Relaxed structures: Sr2ZrSnO6

In Sr2ZrSnO6, every Zr atom was replaced by Ti, Hf or Pb. Each began in the structure of Sr2ZrSnO6, and the atoms and the lattice relaxed within its symmetry.

Sr2TiSnO6 (C2/m), held on the lattice of Sr2ZrSnO6, relaxed in PBE (VASP):
{"group": "C2/m", "cell": {"a": 10.065, "b": 5.831, "c": 5.848, "beta": 125.42}, "sites": [["O", "4i", 0.2433, 0.5, 0.189], ["O", "8j", 0.0289, 0.2561, 0.2722], ["Sn", "2c", 0, 0, 0.5], ["Sr", "4i", 0.2498, 0, 0.2546], ["Ti", "2b", 0, 0.5, 0]]}
